Relaxed structures: TiOCl

Sheets with different numbers of (001) layers were taken from layered TiOCl, stacked as in the bulk. Each sheet stands free in vacuum, and its atoms and in-plane lattice relaxed.

TiOCl (Pmmn), relaxed in r2SCAN+D3(BJ) (our DFT code):
{"group": "Pmmn", "origin": 2, "cell": {"a": 3.246, "b": 3.997, "c": 7.427}, "sites": [["Cl", "2a", 0.25, 0.25, 0.6692], ["O", "2a", 0.25, 0.25, 0.078], ["Ti", "2b", 0.25, 0.75, 0.0909]]}

TiOCl (Pmmn), relaxed in rVV10 (our DFT code):
{"group": "Pmmn", "origin": 2, "cell": {"a": 3.272, "b": 4.027, "c": 7.472}, "sites": [["Cl", "2a", 0.25, 0.25, 0.6635], ["O", "2a", 0.25, 0.25, 0.0795], ["Ti", "2b", 0.25, 0.75, 0.0958]]}

TiOCl (Pmmn), relaxed in LDA (CP2K):
{"group": "Pmmn", "origin": 2, "cell": {"a": 3.173, "b": 3.939, "c": 7.234}, "sites": [["Cl", "2a", 0.25, 0.25, 0.6621], ["O", "2a", 0.25, 0.25, 0.0829], ["Ti", "2b", 0.25, 0.75, 0.0943]]}

A sheet of TiOCl (Pmmn), 1 layer, unstable to distortion according to a learned potential, relaxed in rVV10 (our DFT code) (doubtful: the k-mesh, or the interpolation on it, may be too coarse):
6
Lattice="3.2675 0 0 0 3.9934 0 0 0 18.027" pbc="T T F"
Cl 1.634 1.997 6.471
Ti 0 1.997 8.265
O 0 0 8.412
O 1.634 1.997 9.615
Ti 1.634 0 9.762
Cl 0 0 11.556

A sheet of TiOCl (Pmmn), 1 layer, unstable to distortion according to a learned potential, relaxed in LDA (CP2K):
6
Lattice="3.1688 0 0 0 3.9176 0 0 0 18.027" pbc="T T F"
Cl 1.584 1.959 6.557
Ti 0 1.959 8.314
O 0 0 8.405
O 1.584 1.959 9.622
Ti 1.584 0 9.713
Cl 0 0 11.47

A sheet of TiOCl (Pmmn), 2 layers, relaxed in rVV10 (our DFT code) (doubtful: the k-mesh, or the interpolation on it, may be too coarse):
12
Lattice="3.2694 0 0 0 3.9949 0 0 0 25.4969" pbc="T T F"
Cl 1.635 1.997 6.429
Ti 0 1.997 8.223
O 0 0 8.366
O 1.635 1.997 9.573
Ti 1.635 0 9.715
Cl 0 0 11.505
Cl 1.635 1.997 13.992
Ti 0 1.997 15.782
O 0 0 15.924
O 1.635 1.997 17.131
Ti 1.635 0 17.274
Cl 0 0 19.068

A sheet of TiOCl (Pmmn), 2 layers, relaxed in LDA (CP2K):
12
Lattice="3.1692 0 0 0 3.9189 0 0 0 25.4969" pbc="T T F"
Cl 1.585 1.959 6.652
Ti 0 1.959 8.409
O 0 0 8.499
O 1.585 1.959 9.717
Ti 1.585 0 9.807
Cl 0 0 11.564
Cl 1.585 1.959 13.933
Ti 0 1.959 15.69
O 0 0 15.779
O 1.585 1.959 16.998
Ti 1.585 0 17.088
Cl 0 0 18.845
